Relaxed structures: Be2CdZn2Se5

One point defect at a time was put into Be2CdZn2Se5: Se vacancy (next to 1 Be and 3 Zn); Cd vacancy; Se interstitial. The perfect cell has 40 atoms. Its lattice was held, and the atoms relaxed.

A neutral Se vacancy (next to 1 Be and 3 Zn) in Be2CdZn2Se5 (R3m), 40-atom cell, relaxed in r2SCAN:
{"group": "R3m", "cell": {"a": 7.831, "c": 48.789}, "sites": [["Be", "3a", 0, 0, 0.0981], ["Be", "3a", 0, 0, 0.8957], ["Be", "9b", 0.1673, 0.3346, 0.431], ["Be", "9b", 0.1707, 0.3414, 0.2382], ["Cd", "3a", 0, 0, 0.5018], ["Cd", "9b", 0.0009, 0.5004, 0.5023], ["Se", "3a", 0, 0, 0.144], ["Se", "3a", 0, 0, 0.3491], ["Se", "3a", 0, 0, 0.5559], ["Se", "3a", 0, 0, 0.7497], ["Se", "9b", 0.0003, 0.5001, 0.7512], ["Se", "9b", 0.0036, 0.5018, 0.5568], ["Se", "9b", 0.1672, 0.3345, 0.4767], ["Se", "9b", 0.1692, 0.3384, 0.6818], ["Se", "9b", 0.1705, 0.3411, 0.2828], ["Zn", "3a", 0, 0, 0.2984], ["Zn", "3a", 0, 0, 0.6985], ["Zn", "9b", 0.1667, 0.3334, 0.0343], ["Zn", "9b", 0.2, 0.4, 0.6317]]}

A neutral Se vacancy (next to 1 Be and 3 Zn) in Be2CdZn2Se5 (R3m), 40-atom cell, relaxed in PBEsol:
{"group": "R3m", "cell": {"a": 7.779, "c": 48.433}, "sites": [["Be", "3a", 0, 0, 0.3978], ["Be", "3a", 0, 0, 0.5983], ["Be", "9b", 0.1675, 0.3349, 0.9309], ["Be", "9b", 0.1697, 0.3394, 0.7378], ["Cd", "3a", 0, 0, 0.0019], ["Cd", "9b", 0.0018, 0.5009, 0.0026], ["Se", "3a", 0, 0, 0.0559], ["Se", "3a", 0, 0, 0.2496], ["Se", "3a", 0, 0, 0.6443], ["Se", "3a", 0, 0, 0.8491], ["Se", "9b", 0.0005, 0.5002, 0.2514], ["Se", "9b", 0.0025, 0.5013, 0.057], ["Se", "9b", 0.1674, 0.3348, 0.9768], ["Se", "9b", 0.1696, 0.3392, 0.1815], ["Se", "9b", 0.1708, 0.3417, 0.7827], ["Zn", "3a", 0, 0, 0.1982], ["Zn", "3a", 0, 0, 0.7983], ["Zn", "9b", 0.0002, 0.5001, 0.201], ["Zn", "9b", 0.1994, 0.3988, 0.1311]]}

A neutral Cd vacancy in Be2CdZn2Se5 (R3m), 40-atom cell, relaxed in r2SCAN:
{"group": "R3m", "cell": {"a": 7.831, "c": 48.789}, "sites": [["Be", "3a", 0, 0, 0.0981], ["Be", "3a", 0, 0, 0.9017], ["Be", "9b", 0.0035, 0.5017, 0.0999], ["Be", "9b", 0.175, 0.35, 0.2346], ["Cd", "9b", 0.0135, 0.5067, 0.501], ["Se", "3a", 0, 0, 0.1436], ["Se", "3a", 0, 0, 0.349], ["Se", "3a", 0, 0, 0.553], ["Se", "3a", 0, 0, 0.7532], ["Se", "3a", 0, 0, 0.9479], ["Se", "9b", 0.0002, 0.5001, 0.7511], ["Se", "9b", 0.0018, 0.5009, 0.5549], ["Se", "9b", 0.0019, 0.501, 0.3495], ["Se", "9b", 0.044, 0.522, 0.1448], ["Se", "9b", 0.1667, 0.3334, 0.2808], ["Zn", "3a", 0, 0, 0.2988], ["Zn", "3a", 0, 0, 0.7026], ["Zn", "9b", 0.0018, 0.5009, 0.2992], ["Zn", "9b", 0.1668, 0.3336, 0.0343]]}

A neutral Cd vacancy in Be2CdZn2Se5 (R3m), 40-atom cell, relaxed in PBEsol:
{"group": "R3m", "cell": {"a": 7.779, "c": 48.433}, "sites": [["Be", "3a", 0, 0, 0.0981], ["Be", "3a", 0, 0, 0.9014], ["Be", "9b", 0.0042, 0.5021, 0.1001], ["Be", "9b", 0.1745, 0.3491, 0.2341], ["Cd", "9b", 0.0163, 0.5082, 0.5007], ["Se", "3a", 0, 0, 0.1438], ["Se", "3a", 0, 0, 0.349], ["Se", "3a", 0, 0, 0.5524], ["Se", "3a", 0, 0, 0.7539], ["Se", "3a", 0, 0, 0.9477], ["Se", "9b", 0, 0.5, 0.9471], ["Se", "9b", 0.0016, 0.5008, 0.5547], ["Se", "9b", 0.0026, 0.5013, 0.3496], ["Se", "9b", 0.0516, 0.5258, 0.1452], ["Se", "9b", 0.1667, 0.3334, 0.0848], ["Zn", "3a", 0, 0, 0.2987], ["Zn", "3a", 0, 0, 0.7031], ["Zn", "9b", 0.0022, 0.5011, 0.2991], ["Zn", "9b", 0.1668, 0.3336, 0.0345]]}

A neutral Se interstitial in Be2CdZn2Se5 (R3m), 40-atom cell, relaxed in r2SCAN:
41
Lattice="7.8309 0 0 3.9154 -6.7817 0 0 -4.5212 -16.2629" pbc="T T T"
Cd 9.756 -8.128 -15.768
Se 5.852 -5.679 -15.198
Se 4.096 -9.157 -15.089
Se 1.892 -5.682 -15.125
Se 7.634 -9.256 -15.015
Be 5.861 -5.708 -12.964
Be 3.947 -9.13 -12.9
Be 7.746 -9.144 -12.857
Be 1.932 -5.69 -12.925
Se 3.911 -6.841 -12.305
Se 7.805 -6.845 -12.283
Se 5.865 -3.457 -12.279
Se 1.925 -3.482 -12.168
Zn 3.934 -6.831 -9.878
Zn 7.841 -6.819 -9.853
Zn 5.887 -3.439 -9.85
Zn 1.955 -3.45 -9.76
Se 9.809 -7.95 -8.987
Se 5.888 -7.948 -8.963
Se 3.936 -4.583 -8.966
Se 7.823 -4.573 -8.923
Zn 5.934 -7.937 -6.552
Zn 9.847 -7.918 -6.57
Zn 3.953 -4.572 -6.561
Zn 7.857 -4.53 -6.511
Se 5.908 -5.676 -5.675
Se 9.815 -5.659 -5.652
Se 3.982 -2.307 -5.729
Se 7.892 -2.259 -5.661
Be 9.78 -5.921 -3.477
Be 5.905 -5.62 -3.492
Be 4.063 -2.314 -3.541
Be 7.977 -2.043 -3.482
Se 7.807 -6.943 -2.895
Se 3.937 -6.701 -2.824
Se 5.941 -3.371 -2.819
Se 2.139 -2.45 -2.487
Se 9.102 -4.562 -1.997
Cd 11.701 -6.815 -0.211
Cd 5.94 -3.394 -0.208
Cd 3.854 -0.142 -0.224

A neutral Se interstitial in Be2CdZn2Se5 (R3m), 40-atom cell, relaxed in PBEsol:
41
Lattice="7.7788 0 0 3.8894 -6.7366 0 0 -4.4911 -16.1443" pbc="T T T"
Cd 1.911 -7.593 -15.68
Se 5.777 -5.659 -15.093
Se 3.968 -8.878 -15.017
Se 1.651 -5.218 -15.002
Se 7.789 -9.105 -14.937
Be 5.809 -5.59 -12.872
Be 3.889 -8.96 -12.825
Be 7.719 -8.963 -12.781
Be 1.9 -5.511 -12.839
Se 9.715 -10.095 -12.212
Se 3.853 -6.696 -12.234
Se 7.755 -6.707 -12.202
Se 5.803 -10.058 -12.111
Zn 3.895 -6.771 -9.813
Zn 7.801 -6.771 -9.782
Zn 5.859 -3.417 -9.798
Zn 1.954 -3.384 -9.712
Se 5.849 -7.87 -8.884
Se 9.749 -7.913 -8.909
Se 3.91 -4.538 -8.912
Se 7.792 -4.533 -8.884
Zn 5.919 -7.967 -6.483
Zn 9.811 -7.987 -6.499
Zn 3.941 -4.632 -6.518
Zn 7.819 -4.578 -6.49
Se 5.892 -5.716 -5.635
Se 9.755 -5.726 -5.646
Se 3.97 -2.398 -5.639
Se 7.881 -2.353 -5.579
Be 9.74 -6.058 -3.509
Be 5.906 -5.737 -3.459
Be 4.084 -2.462 -3.455
Be 7.94 -2.236 -3.382
Se 7.744 -7.059 -2.858
Se 3.961 -6.818 -2.851
Se 5.983 -3.495 -2.765
Se 2.172 -2.646 -2.357
Se 9.093 -4.81 -1.933
Cd 11.246 -6.438 -0.326
Cd 5.996 -3.421 -0.168
Cd 3.773 -0.136 -0.175
